Relaxed structures: Sr4PBiO

In Sr4PBiO, every P atom was replaced by N, As or Sb. Each began in the structure of Sr4PBiO, and the atoms and the lattice relaxed within its symmetry.

Sr4PBiO (I4mm), relaxed in r2SCAN-L (VASP):
{"group": "I4mm", "cell": {"a": 4.882, "c": 17.204}, "sites": [["Bi", "2a", 0, 0, 0.1955], ["O", "2a", 0, 0, 0.8585], ["P", "2a", 0, 0, 0.4658], ["Sr", "2a", 0, 0, 0.0002], ["Sr", "2a", 0, 0, 0.6432], ["Sr", "4b", 0, 0.5, 0.3423]]}

Sr4PBiO (I4mm), relaxed in LDA (SIESTA):
{"group": "I4mm", "cell": {"a": 4.794, "c": 16.891}, "sites": [["Bi", "2a", 0, 0, 0.1953], ["O", "2a", 0, 0, 0.8576], ["P", "2a", 0, 0, 0.4662], ["Sr", "2a", 0, 0, 0], ["Sr", "2a", 0, 0, 0.6451], ["Sr", "4b", 0, 0.5, 0.3418]]}

Sr4NBiO (I4mm), unstable to distortion according to a learned potential, relaxed in PBEsol (our DFT code):
{"group": "I4mm", "cell": {"a": 4.765, "c": 16.33}, "sites": [["Bi", "2a", 0, 0, 0.1973], ["N", "2a", 0, 0, 0.4588], ["O", "2a", 0, 0, 0.8656], ["Sr", "2a", 0, 0, 0.0055], ["Sr", "2a", 0, 0, 0.6187], ["Sr", "4b", 0, 0.5, 0.351]]}

Sr4NBiO (I4mm), unstable to distortion according to a learned potential, relaxed in r2SCAN-L (VASP):
{"group": "I4mm", "cell": {"a": 4.815, "c": 16.439}, "sites": [["Bi", "2a", 0, 0, 0.1973], ["N", "2a", 0, 0, 0.4594], ["O", "2a", 0, 0, 0.8647], ["Sr", "2a", 0, 0, 0.0057], ["Sr", "2a", 0, 0, 0.6194], ["Sr", "4b", 0, 0.5, 0.3507]]}

Sr4NBiO (I4mm), unstable to distortion according to a learned potential, relaxed in LDA (SIESTA):
{"group": "I4mm", "cell": {"a": 4.716, "c": 16.163}, "sites": [["Bi", "2a", 0, 0, 0.1974], ["N", "2a", 0, 0, 0.4587], ["O", "2a", 0, 0, 0.8643], ["Sr", "2a", 0, 0, 0.0056], ["Sr", "2a", 0, 0, 0.6199], ["Sr", "4b", 0, 0.5, 0.351]]}

Sr4AsBiO (I4mm), relaxed in r2SCAN-L (VASP):
{"group": "I4mm", "cell": {"a": 4.908, "c": 17.338}, "sites": [["As", "2a", 0, 0, 0.4674], ["Bi", "2a", 0, 0, 0.1956], ["O", "2a", 0, 0, 0.857], ["Sr", "2a", 0, 0, 0.6467], ["Sr", "2a", 0, 0, 0.9995], ["Sr", "4b", 0, 0.5, 0.3408]]}

Sr4AsBiO (I4mm), relaxed in LDA (SIESTA):
{"group": "I4mm", "cell": {"a": 4.817, "c": 16.987}, "sites": [["As", "2a", 0, 0, 0.468], ["Bi", "2a", 0, 0, 0.1952], ["O", "2a", 0, 0, 0.8559], ["Sr", "2a", 0, 0, 0.6488], ["Sr", "2a", 0, 0, 0.9993], ["Sr", "4b", 0, 0.5, 0.3404]]}

Sr4SbBiO (I4mm), relaxed in r2SCAN-L (VASP):
{"group": "I4mm", "cell": {"a": 4.982, "c": 17.61}, "sites": [["Bi", "2a", 0, 0, 0.1961], ["O", "2a", 0, 0, 0.8508], ["Sb", "2a", 0, 0, 0.4714], ["Sr", "2a", 0, 0, 0.6572], ["Sr", "2a", 0, 0, 0.998], ["Sr", "4b", 0, 0.5, 0.3373]]}

Sr4SbBiO (I4mm), relaxed in LDA (SIESTA):
{"group": "I4mm", "cell": {"a": 4.894, "c": 17.106}, "sites": [["Bi", "2a", 0, 0, 0.1952], ["O", "2a", 0, 0, 0.8466], ["Sb", "2a", 0, 0, 0.4727], ["Sr", "2a", 0, 0, 0.6621], ["Sr", "2a", 0, 0, 0.9979], ["Sr", "4b", 0, 0.5, 0.3367]]}

Sr4AsBiO (I4mm), held on the lattice of Sr4PBiO, relaxed in r2SCAN-L (VASP):
{"group": "I4mm", "cell": {"a": 4.882, "c": 17.205}, "sites": [["As", "2a", 0, 0, 0.4677], ["Bi", "2a", 0, 0, 0.1955], ["O", "2a", 0, 0, 0.8562], ["Sr", "2a", 0, 0, 0.6475], ["Sr", "2a", 0, 0, 0.9999], ["Sr", "4b", 0, 0.5, 0.3406]]}

Sr4AsBiO (I4mm), held on the lattice of Sr4PBiO, relaxed in LDA (SIESTA):
{"group": "I4mm", "cell": {"a": 4.794, "c": 16.892}, "sites": [["As", "2a", 0, 0, 0.4683], ["Bi", "2a", 0, 0, 0.1951], ["O", "2a", 0, 0, 0.8552], ["Sr", "2a", 0, 0, 0.6495], ["Sr", "2a", 0, 0, 0.9995], ["Sr", "4b", 0, 0.5, 0.3402]]}
